Relaxed structures: HgZn4S5

One point defect at a time was put into HgZn4S5: S vacancy (next to 1 Hg and 3 Zn); Hg-on-S antisite (next to 4 Zn); H interstitial. The perfect cell has 30 atoms. Its lattice was held, and the atoms relaxed.

A neutral S vacancy (next to 1 Hg and 3 Zn) in HgZn4S5 (I-4), 30-atom cell, relaxed in r2SCAN:
29
Lattice="8.6694 0 0 0 8.6694 0 4.3347 4.3347 8.2523" pbc="T T T"
Zn 1.672 3.252 0.086
Zn 3.684 7.154 0.108
S 5.385 6.133 1.235
S 3.454 2.437 1.26
S 8.744 4.336 1.331
S 6.872 0.927 1.447
S 1.884 7.675 1.419
Zn 7.946 2.579 2.739
Hg 4.341 4.347 2.73
Zn 9.515 6.051 2.802
Zn 6.171 7.765 2.759
Zn 2.578 9.493 2.781
S 7.839 6.957 4.101
S 4.366 8.604 4.059
S 9.558 10.342 4.095
S 6.259 3.402 4.182
S 2.523 5.236 4.228
Zn 5.148 10.392 5.273
Zn 10.406 3.357 5.399
Zn 7.045 5.253 5.414
Zn 3.374 7.013 5.516
Hg 7.599 9.204 6.354
S 5.274 6.182 6.691
S 12.174 11.103 6.715
S 8.74 4.325 6.809
S 10.352 7.806 6.866
Zn 11.357 9.407 8.147
Hg 4.348 4.319 8.199
Zn 9.62 6.072 8.174

A neutral S vacancy (next to 1 Hg and 3 Zn) in HgZn4S5 (I-4), 30-atom cell, relaxed in PBEsol:
29
Lattice="8.6138 0 0 0 8.6138 0 4.3069 4.3069 8.194" pbc="T T T"
Zn 1.684 3.28 0.047
Zn 3.641 7.063 0.076
S 5.342 6.085 1.236
S 3.424 2.429 1.257
S 8.688 4.314 1.32
S 6.828 0.922 1.434
S 1.868 7.629 1.408
Zn 7.898 2.569 2.714
Hg 4.318 4.305 2.723
Zn 6.115 7.719 2.738
Zn 9.447 6.021 2.782
Zn 2.559 9.436 2.764
S 4.334 8.556 4.038
S 7.785 6.939 4.091
S 9.478 10.258 4.09
S 6.221 3.382 4.153
S 2.501 5.201 4.196
Zn 5.177 10.296 5.282
Zn 10.346 3.334 5.369
Zn 6.992 5.22 5.38
Zn 3.34 6.972 5.474
Hg 7.622 9.106 6.246
S 5.227 6.147 6.644
S 12.108 11.032 6.672
S 8.68 4.295 6.76
S 10.25 7.77 6.811
Hg 4.326 4.296 8.143
Zn 9.546 6.029 8.123
Zn 11.28 9.354 8.094

A neutral S vacancy (next to 1 Hg and 3 Zn) in HgZn4S5 (I-4), 30-atom cell, relaxed in r2SCAN+D4:
29
Lattice="8.6381 0 0 0 8.6381 0 4.319 4.319 8.2245" pbc="T T T"
Zn 1.674 3.263 0.072
Zn 3.657 7.098 0.086
S 5.364 6.11 1.232
S 3.437 2.429 1.256
S 8.712 4.324 1.328
S 6.844 0.928 1.442
S 1.878 7.643 1.412
Zn 7.92 2.572 2.729
Hg 4.328 4.326 2.725
Zn 6.145 7.739 2.748
Zn 9.478 6.034 2.795
Zn 2.568 9.456 2.77
S 4.35 8.576 4.047
S 7.811 6.946 4.096
S 9.518 10.293 4.089
S 6.241 3.391 4.172
S 2.511 5.215 4.216
Zn 5.151 10.346 5.271
Zn 10.371 3.34 5.384
Zn 7.02 5.238 5.399
Zn 3.355 6.99 5.494
Hg 7.596 9.165 6.326
S 5.252 6.167 6.667
S 12.135 11.061 6.694
S 8.706 4.305 6.785
S 10.3 7.783 6.839
Zn 9.579 6.046 8.146
Zn 11.314 9.373 8.122
Hg 4.334 4.309 8.172

A neutral Hg-on-S antisite (next to 4 Zn) in HgZn4S5 (I-4), 30-atom cell, relaxed in r2SCAN:
{"group": "I-4", "cell": {"a": 8.669, "c": 16.505}, "sites": [["Hg", "2b", 0, 0, 0.5], ["Hg", "2c", 0, 0.5, 0.25], ["Hg", "4f", 0, 0.5, 0.5861], ["S", "4e", 0, 0, 0.1668], ["S", "8g", 0.0951, 0.714, 0.0061], ["S", "8g", 0.1086, 0.7223, 0.3448], ["S", "8g", 0.1153, 0.7074, 0.6765], ["Zn", "8g", 0.0935, 0.19, 0.7469], ["Zn", "8g", 0.1057, 0.1927, 0.0843], ["Zn", "8g", 0.1156, 0.2225, 0.4096]]}

A neutral Hg-on-S antisite (next to 4 Zn) in HgZn4S5 (I-4), 30-atom cell, relaxed in PBEsol:
{"group": "I-4", "cell": {"a": 8.614, "c": 16.388}, "sites": [["Hg", "2b", 0, 0, 0.5], ["Hg", "2d", 0, 0.5, 0.75], ["Hg", "4e", 0, 0, 0.1641], ["S", "4f", 0, 0.5, 0.0832], ["S", "8g", 0.0959, 0.2136, 0.2556], ["S", "8g", 0.1075, 0.2179, 0.5929], ["S", "8g", 0.1139, 0.2074, 0.9262], ["Zn", "8g", 0.0944, 0.6905, 0.9973], ["Zn", "8g", 0.1048, 0.6931, 0.3343], ["Zn", "8g", 0.1149, 0.7213, 0.6598]]}

A neutral Hg-on-S antisite (next to 4 Zn) in HgZn4S5 (I-4), 30-atom cell, relaxed in r2SCAN+D4:
{"group": "I-4", "cell": {"a": 8.638, "c": 16.449}, "sites": [["Hg", "2b", 0, 0, 0.5], ["Hg", "2d", 0, 0.5, 0.75], ["Hg", "4e", 0, 0, 0.1636], ["S", "4f", 0, 0.5, 0.0831], ["S", "8g", 0.0946, 0.2141, 0.2559], ["S", "8g", 0.1081, 0.2214, 0.5946], ["S", "8g", 0.1153, 0.2078, 0.9266], ["Zn", "8g", 0.0938, 0.6899, 0.9969], ["Zn", "8g", 0.1058, 0.6925, 0.3344], ["Zn", "8g", 0.1157, 0.7222, 0.6602]]}

A neutral H interstitial in HgZn4S5 (I-4), 30-atom cell, spin-polarized, relaxed in r2SCAN:
31
Lattice="8.6694 0 0 0 8.6694 0 4.3347 4.3347 8.2523" pbc="T T T"
S 3.432 2.491 1.166
S 5.229 6.153 1.209
S 8.629 4.351 1.318
S 6.828 0.861 1.494
S 1.81 7.735 1.468
Zn 7.708 2.678 2.63
Zn 2.726 9.51 2.624
Hg 4.331 4.311 2.714
Zn 9.509 6.017 2.716
Zn 6.005 7.741 2.737
S 9.753 2.153 3.708
S 7.656 6.666 3.932
S 4.314 8.644 4.085
S 6.14 3.318 4.21
S 2.51 5.315 4.187
H 9.244 9.779 4.544
Zn 10.384 3.58 5.487
Zn 6.943 5.102 5.465
Zn 3.49 6.966 5.482
Zn 5.144 10.317 5.477
Hg 8.531 8.401 5.679
S 5.277 6.126 6.726
S 12.006 11.147 6.701
S 8.645 4.288 6.848
S 6.677 9.611 7.049
S 10.606 7.627 7.052
Zn 9.561 5.947 8.233
Zn 5.972 7.762 8.238
Zn 11.264 9.523 8.202
Zn 7.762 11.271 8.229
Hg 4.31 12.965 8.199

A neutral H interstitial in HgZn4S5 (I-4), 30-atom cell, spin-polarized, relaxed in PBEsol:
31
Lattice="8.6138 0 0 0 8.6138 0 4.3069 4.3069 8.194" pbc="T T T"
S 3.411 2.477 1.162
S 5.196 6.111 1.208
S 8.572 4.325 1.307
S 1.796 7.684 1.45
S 6.786 0.855 1.478
Zn 7.659 2.66 2.614
Zn 2.703 9.448 2.608
Hg 4.301 4.28 2.692
Zn 9.452 5.976 2.694
Zn 5.968 7.694 2.719
S 9.692 2.146 3.677
S 7.615 6.633 3.912
S 4.287 8.59 4.055
S 6.095 3.304 4.177
S 2.5 5.277 4.152
H 9.173 9.701 4.528
Zn 10.318 3.552 5.446
Zn 6.897 5.071 5.431
Zn 3.467 6.922 5.439
Zn 5.114 10.252 5.436
Hg 8.47 8.335 5.644
S 5.237 6.085 6.682
S 11.938 11.08 6.658
S 8.59 4.259 6.8
S 10.527 7.587 6.992
S 6.647 9.542 6.991
Zn 11.192 9.468 8.144
Hg 4.281 12.884 8.143
Zn 9.498 5.91 8.172
Zn 5.934 7.709 8.183
Zn 7.717 11.198 8.171

A neutral H interstitial in HgZn4S5 (I-4), 30-atom cell, spin-polarized, relaxed in r2SCAN+D4:
31
Lattice="8.6381 0 0 0 8.6381 0 4.319 4.319 8.2245" pbc="T T T"
S 3.422 2.481 1.16
S 5.21 6.131 1.208
S 8.595 4.339 1.312
S 6.804 0.855 1.492
S 1.802 7.707 1.463
Zn 7.681 2.669 2.621
Zn 2.715 9.477 2.616
Hg 4.315 4.292 2.706
Zn 9.474 5.996 2.707
Zn 5.984 7.711 2.732
S 9.723 2.157 3.685
S 7.63 6.643 3.925
S 4.298 8.613 4.071
S 6.118 3.305 4.198
S 2.503 5.299 4.173
H 9.212 9.747 4.527
Zn 10.344 3.566 5.465
Zn 6.917 5.083 5.451
Zn 3.477 6.944 5.464
Zn 5.128 10.277 5.459
Hg 8.506 8.382 5.654
S 5.255 6.103 6.705
S 11.962 11.105 6.675
S 8.614 4.268 6.826
S 10.565 7.598 7.029
S 6.654 9.572 7.026
Zn 9.528 5.92 8.204
Zn 5.949 7.73 8.214
Zn 11.221 9.49 8.174
Zn 7.733 11.228 8.202
Hg 4.291 12.914 8.17
